Trigonal Si3Ge6C from first principles

This crystal was built from Sn3Ge6C (R3m; itself made from Ge by substitution) by replacing Sn by Si.

PBEsol: plane-wave DFT (VASP), gave the structure
PET-OMAD-S: machine-learned potential, relaxed for itself

Computing times, on virtual CPUs of a shared AMD EPYC server
Method | k-points | One run
PBEsol (VASP) | 9×9×9 | 2.9 min on 6 CPUs
r2SCAN (VASP) | 9×9×9 | 4.3 min on 8 CPUs
PET-OMAD-S | n/a | under 1 s on 1 CPU
One run is the wall time to compute the 10-atom cell from scratch, at fixed geometry with those k-points, plus any analysis of its bands, orbitals and charges, which differs between methods.

The formation energy's elemental references include diamond-cubic C. The density of states is a broadened average over interpolated bands, and can be 20% or more from the value at the Fermi level itself.

data_Si3Ge6C
_symmetry_space_group_name_H-M 'R3m'
_symmetry_Int_Tables_number 160
_cell_length_a 3.816
_cell_length_b 3.816
_cell_length_c 46.887
_cell_angle_alpha 90
_cell_angle_beta 90
_cell_angle_gamma 120
loop_
_atom_site_label
_atom_site_fract_x
_atom_site_fract_y
_atom_site_fract_z
C1 0 0 0.9974
Ge1 0 0 0.3428
Ge2 0 0 0.3952
Ge3 0 0 0.7973
Ge4 0 0 0.1503
Ge5 0 0 0.2021
Ge6 0 0 0.5553
Si1 0 0 0.7464
Si2 0 0 0.6062
Si3 0 0 0.957

Property | PBEsol | PET-OMAD-S
Formation energy (eV/atom) | 0.237 | 0.223
Volume per atom (Å³) | 19.71 | 19.60
Bulk modulus (GPa) | n/a | 81
Density of states at E_F (states/eV per atom) | 0.08 | n/a

It has no band gap in PBEsol. The tight-binding model GFN1-xTB disagrees on the volume per atom, giving 21.29 Å³.

At 0 K, PET-OMAD-S finds no imaginary vibration in a supercell of 40 atoms. In PBEsol it is unstable against its elements.